RbCoF3 (P-3m1)

The starting structure is Materials Project mp-541814.

VASP relaxed the atoms and the lattice in PBE+U, with PBE PAW potentials (F, Co, Rb_sv), a 520 eV cutoff, Gaussian smearing of 0.05 eV, U = 3.32 eV on Co d and 5×5×2 k-points along the computed cell's own vectors. r2SCAN was run once at that geometry, with no U, from the same starting spins. The spins are collinear and spin–orbit coupling is left out, so no moment has an orbital part. An atom's moment is the part within a sphere round it, so the atoms' moments needn't add up to the cell's. In a test, such moments on V to Ni lay typically 0.2 to 0.4 μB from measured ordered moments. In a test, a search of spin orders like the one below ended with antiparallel spins for three in four known antiferromagnets, and with parallel ones for seven in eight ferromagnets.

Computing times, on virtual CPUs of a shared Intel Xeon server
Method | k-points | Work | Runs | Total CPU time
PBE+U (VASP) | 5×5×2 | 1 cell of 30 atoms, relaxed | 12 | 46 h
r2SCAN (VASP) | 5×5×2 | 1 cell of 30 atoms, fixed geometry | 1 | 45 h
A total includes any relaxation, mostly from another method's geometry, and further runs for band edges, spin states, other properties or references, whose cells and meshes can differ.

The relaxed crystal lies within 0.1 Å of the higher symmetry P63/mmc. In a test of crystals so near a higher symmetry, about one in twenty had stopped over 1 meV per atom short of its minimum. The PBE+U formation energy is against the pure elements, each relaxed by the same method but with no U on Co. It includes the fitted corrections of Wang et al. (2021) that the Materials Project uses: −0.462 eV for each F and −1.638 eV for each Co. In a test on known compounds, such values lay typically 0.05 eV per atom from measured enthalpies, and over 0.18 in one case of ten. It doesn't show whether the crystal is stable against other compounds.

Property | Method and value
Net spin moment of the 30-atom cell | PBE+U gives 12.00 μB, r2SCAN gives 12.00 μB
Formation energy | PBE+U gives −2.649 eV/atom
Volume | PBE+U gives 15.27 Å³ per atom

In PBE+U the state given has antiparallel spins that don't cancel, and a gap at the computed k-points. Its spins started with sizes of 4 μB on Co. The crystal was first relaxed from a start with parallel spins, and two other patterns of signs were then tried at that geometry. The lower lay 15 meV per atom of Co below the first state, so it was relaxed in its turn and was taken further. The first had parallel spins, with a net moment of 18.00 μB for this cell. An order that wasn't tried may lie lower. While the symmetry was kept, the lowest of these states had partly filled d levels and no gap. So it was relaxed again with no symmetry, which lets the d orbitals fill otherwise. That lowered it by 60 meV per atom, and gave the structure and values here. The orders weren't compared again. Any distortions of under 0.02 Å were then averaged out. The crystal started in the space group P63/mmc and ended in P-3m1. That change may belong to this one state at 0 K, and need not be seen in a sample.

The crystal is trigonal (P-3m1). Its 30-atom cell in JSON:
{"lattice_angstrom": [[6.004, 0.0, 0.0], [-3.002, 5.1996, 0.0], [0.0, 0.0, 14.6765]], "species": ["F", "F", "F", "F", "F", "F", "F", "F", "F", "F", "F", "F", "F", "F", "F", "F", "F", "F", "Co", "Co", "Co", "Co", "Co", "Co", "Rb", "Rb", "Rb", "Rb", "Rb", "Rb"], "fractional": [[0.5176, 0.4814, 0.2493], [0.4816, 0.9633, 0.75], [0.1647, 0.8342, 0.9195], [0.8344, 0.1646, 0.4192], [0.3299, 0.1645, 0.0798], [0.6693, 0.8342, 0.9195], [0.6692, 0.8342, 0.5801], [0.1648, 0.8342, 0.5801], [0.8344, 0.669, 0.4192], [0.4816, 0.5174, 0.75], [0.8345, 0.6691, 0.0798], [0.1647, 0.3297, 0.9195], [0.9635, 0.4814, 0.2493], [0.0357, 0.5174, 0.75], [0.33, 0.1646, 0.4192], [0.5176, 0.0354, 0.2493], [0.8345, 0.1645, 0.0798], [0.1648, 0.3297, 0.5801], [0.6663, 0.3327, 0.1525], [0.3329, 0.666, 0.6534], [0.3329, 0.666, 0.8468], [0.9996, 0.9994, 0.4996], [0.9996, 0.9994, 0.9996], [0.6663, 0.3327, 0.3459], [0.9996, 0.9994, 0.2496], [0.3329, 0.666, 0.4026], [0.6663, 0.3327, 0.9025], [0.3329, 0.666, 0.0968], [0.6663, 0.3327, 0.5967], [0.9996, 0.9994, 0.7497]]}

Spin moments in μB, in the same order of atoms:
PBE+U: 0.06 0.06 0.00 0.05 0.00 0.00 0.05 0.05 0.05 0.06 0.00 0.00 0.06 0.06 0.05 0.06 0.00 0.05 2.77 2.80 2.77 2.82 −2.77 2.80 0.00 0.00 0.00 0.00 0.00 0.00
r2SCAN: 0.07 0.07 0.00 0.06 0.00 0.00 0.06 0.06 0.06 0.07 0.00 0.00 0.07 0.07 0.06 0.07 0.00 0.06 2.73 2.77 2.73 2.80 −2.73 2.77 0.00 0.00 0.00 0.00 0.00 0.00